Relaxed structures: Sr2Mn3As2O2

Films of Sr2Mn3As2O2 with (100) faces were cut to different thicknesses. Each has the bulk's composition, and bare surfaces. The in-plane lattice was held at the bulk's, and all atoms relaxed.

Sr2Mn3As2O2 (I4/mmm), spin-polarized, relaxed in PBEsol:
{"group": "I4/mmm", "cell": {"a": 3.899, "c": 18.429}, "sites": [["As", "4e", 0, 0, 0.1752], ["Mn", "2a", 0, 0, 0], ["Mn", "4d", 0, 0.5, 0.25], ["O", "4c", 0, 0.5, 0], ["Sr", "4e", 0, 0, 0.4079]]}

Sr2Mn3As2O2 (I4/mmm), spin-polarized, relaxed in r2SCAN (doubtful):
{"group": "I4/mmm", "cell": {"a": 4.124, "c": 19.076}, "sites": [["As", "4e", 0, 0, 0.1665], ["Mn", "2a", 0, 0, 0], ["Mn", "4d", 0, 0.5, 0.25], ["O", "4c", 0, 0.5, 0], ["Sr", "4e", 0, 0, 0.4132]]}

The (100) surface of Sr2Mn3As2O2 (I4/mmm), 3.9 Å film, spin-polarized, relaxed in PBEsol:
18
Lattice="18.4303 0 0 0 3.8984 0 0 0 14.9446" pbc="T T F"
O 0 0 5.97
Sr 1.643 1.949 6.229
Sr 16.788 1.949 6.229
Mn 4.892 0 6.667
Mn 13.538 0 6.667
As 6.238 1.949 6.686
As 12.192 1.949 6.686
Mn 9.215 1.949 6.891
O 9.215 0 6.965
O 0 1.949 7.979
Mn 0 0 8.053
As 2.977 0 8.259
As 15.454 0 8.259
Mn 4.323 1.949 8.277
Mn 14.108 1.949 8.277
Sr 7.572 0 8.716
Sr 10.858 0 8.716
O 9.215 1.949 8.974

The (100) surface of Sr2Mn3As2O2 (I4/mmm), 3.9 Å film, spin-polarized, relaxed in r2SCAN (doubtful):
18
Lattice="19.0775 0 0 0 4.1235 0 0 0 14.9446" pbc="T T F"
O 0 0 5.829
Sr 1.603 2.062 6.12
Sr 17.475 2.062 6.12
Mn 5.146 0 6.487
Mn 13.932 0 6.487
As 6.491 2.062 6.96
Mn 9.539 2.062 6.985
As 12.586 2.062 6.96
O 9.539 0 7.086
O 0 2.062 7.859
Mn 0 0 7.959
As 3.048 0 7.985
As 16.03 0 7.985
Mn 4.393 2.062 8.458
Mn 14.684 2.062 8.458
Sr 7.936 0 8.825
Sr 11.141 0 8.825
O 9.539 2.062 9.116

The (100) surface of Sr2Mn3As2O2 (I4/mmm), 5.8 Å film, spin-polarized, relaxed in PBEsol:
27
Lattice="18.4303 0 0 0 3.8984 0 0 0 16.8892" pbc="T T F"
O 0 0 6.459
O 9.215 0 6.485
Sr 1.669 1.949 6.502
As 5.918 1.949 6.477
Mn 9.215 1.949 6.452
As 12.512 1.949 6.477
Sr 16.761 1.949 6.502
Mn 4.71 0 6.849
Mn 13.72 0 6.849
Mn 0 0 8.445
As 2.985 0 8.445
Sr 7.572 0 8.445
Sr 10.858 0 8.445
As 15.446 0 8.445
O 0 1.949 8.445
Mn 4.496 1.949 8.445
O 9.215 1.949 8.445
Mn 13.934 1.949 8.445
Mn 4.71 0 10.04
Mn 13.72 0 10.04
O 0 0 10.43
O 9.215 0 10.404
Sr 1.669 1.949 10.388
As 5.918 1.949 10.412
Mn 9.215 1.949 10.437
As 12.512 1.949 10.412
Sr 16.761 1.949 10.388

The (100) surface of Sr2Mn3As2O2 (I4/mmm), 5.8 Å film, spin-polarized, relaxed in r2SCAN (doubtful):
27
Lattice="19.0775 0 0 0 4.1235 0 0 0 16.8892" pbc="T T F"
As 6.178 2.062 6.314
As 12.9 2.062 6.314
O 0 0 6.432
Mn 9.539 2.062 6.428
O 9.539 0 6.527
Mn 4.946 0 6.609
Mn 14.132 0 6.609
Sr 1.678 2.062 6.551
Sr 17.399 2.062 6.551
Mn 0 0 8.445
As 3.139 0 8.445
Sr 7.904 0 8.445
Sr 11.174 0 8.445
As 15.939 0 8.445
O 0 2.062 8.445
Mn 4.801 2.062 8.445
O 9.539 2.062 8.445
Mn 14.276 2.062 8.445
Mn 4.946 0 10.28
Mn 14.132 0 10.28
Sr 1.678 2.062 10.338
Sr 17.399 2.062 10.338
O 9.539 0 10.362
O 0 0 10.457
Mn 9.539 2.062 10.461
As 6.178 2.062 10.575
As 12.9 2.062 10.575

The (100) surface of Sr2Mn3As2O2 (I4/mmm), 7.8 Å film, spin-polarized, relaxed in PBEsol:
36
Lattice="18.4303 0 0 0 3.8984 0 0 0 18.8338" pbc="T T F"
Mn 9.215 1.949 6.146
O 9.215 0 6.231
As 5.696 1.949 6.396
As 12.735 1.949 6.396
O 0 0 6.639
Sr 1.67 1.949 6.676
Sr 16.761 1.949 6.676
Mn 4.529 0 6.822
Mn 13.901 0 6.822
Sr 7.552 0 8.118
Sr 10.879 0 8.118
O 9.215 1.949 8.294
Mn 4.498 1.949 8.525
Mn 13.933 1.949 8.525
Mn 0 0 8.607
O 0 1.949 8.574
As 3.059 0 8.657
As 15.371 0 8.657
As 6.156 1.949 10.177
Mn 9.215 1.949 10.226
As 12.274 1.949 10.177
Mn 4.718 0 10.309
O 9.215 0 10.26
Mn 13.713 0 10.309
O 0 0 10.539
Sr 1.663 1.949 10.716
Sr 16.767 1.949 10.716
Mn 4.686 1.949 12.011
Mn 13.745 1.949 12.011
Sr 7.545 0 12.158
Sr 10.885 0 12.158
O 9.215 1.949 12.195
As 3.519 0 12.437
As 14.911 0 12.437
O 0 1.949 12.603
Mn 0 0 12.688

The (100) surface of Sr2Mn3As2O2 (I4/mmm), 7.8 Å film, spin-polarized, relaxed in r2SCAN (doubtful):
36
Lattice="19.0775 0 0 0 4.1235 0 0 0 18.8338" pbc="T T F"
O 0 0 6.339
As 6.387 2.062 6.28
As 12.691 2.062 6.28
Mn 5.037 0 6.385
Mn 14.041 0 6.385
Mn 9.539 2.062 6.44
Sr 1.668 2.062 6.487
Sr 17.409 2.062 6.487
O 9.539 0 6.591
As 3.211 0 8.231
As 15.867 0 8.231
Mn 0 0 8.331
O 0 2.062 8.293
Sr 7.877 0 8.396
Sr 11.2 0 8.396
Mn 4.864 2.062 8.403
Mn 14.214 2.062 8.403
O 9.539 2.062 8.588
O 0 0 10.246
Mn 4.675 0 10.431
Mn 14.403 0 10.431
Sr 1.662 2.062 10.438
Sr 17.416 2.062 10.438
O 9.539 0 10.541
Mn 9.539 2.062 10.503
As 6.328 2.062 10.603
As 12.749 2.062 10.603
O 0 2.062 12.243
Sr 7.871 0 12.347
Sr 11.207 0 12.347
Mn 0 0 12.393
Mn 4.502 2.062 12.449
Mn 14.575 2.062 12.449
O 9.539 2.062 12.494
As 3.152 0 12.554
As 15.925 0 12.554
